Crystal record: Hf9Ru4Ni (P63/mmc)

The starting structure is that of Hf9Re4Fe (P63/mmc), with Fe replaced by Ni, and Re replaced by Ru.

VASP relaxed the atoms and the lattice in PBE, with PBE PAW potentials (Ni_pv, Ru_pv, Hf_pv), a 520 eV cutoff, Gaussian smearing of 0.1 eV and 4×4×3 k-points along the computed cell's own vectors. The spins are collinear and spin–orbit coupling is left out, so no moment has an orbital part. An atom's moment is the part within a sphere round it, so the atoms' moments needn't add up to the cell's.

Computing times, on virtual CPUs of a shared server
Method | k-points | Work | Runs | Total CPU time
PBE (VASP) | 4×4×3 | 1 cell of 28 atoms, relaxed | 3 | 3.5 h
A total includes any relaxation, mostly from another method's geometry, and further runs for band edges, spin states, other properties or references, whose cells and meshes can differ.

The PBE formation energy is against the pure elements, each relaxed by the same method, and has no fitted corrections. In a test on known compounds, such values lay typically 0.05 eV per atom from measured enthalpies, and over 0.18 in one case of ten. It doesn't show whether the crystal is stable against other compounds.

Net spin moment of the 28-atom cell: PBE gives 0.00 μB
Formation energy: PBE gives −0.413 eV/atom
Volume: PBE gives 18.86 Å³ per atom

In PBE the state given has no atom with a moment of 0.1 μB or more, and no gap or one of under 0.1 eV. Its spins started with sizes of 1.5 μB on Ni. The crystal was first relaxed from a start with parallel spins, and one other pattern of signs was then tried at that geometry. That ended with much the same moments as the first. An order that wasn't tried may lie lower. The relaxation kept the symmetry of the atoms and their starting spins. Any distortions of under 0.02 Å were then averaged out.

The crystal is hexagonal, P63/mmc (No. 194), with a = 8.400 Å, c = 8.642 Å. These and the sites are of the conventional cell, and the computed one has 28 atoms.

Element | Site | Position | Spin moment in PBE (μB)
Ni | 2c | 1/3, 2/3, 1/4 | 0.00
Ru | 6h | 0.2281, 0.1140, 1/4 | 0.00
Ru | 2a | 0, 0, 0 | 0.00
Hf | 12k | 0.1951, 0.3902, 0.0607 | 0.00
Hf | 6h | 0.5426, 0.0853, 1/4 | 0.00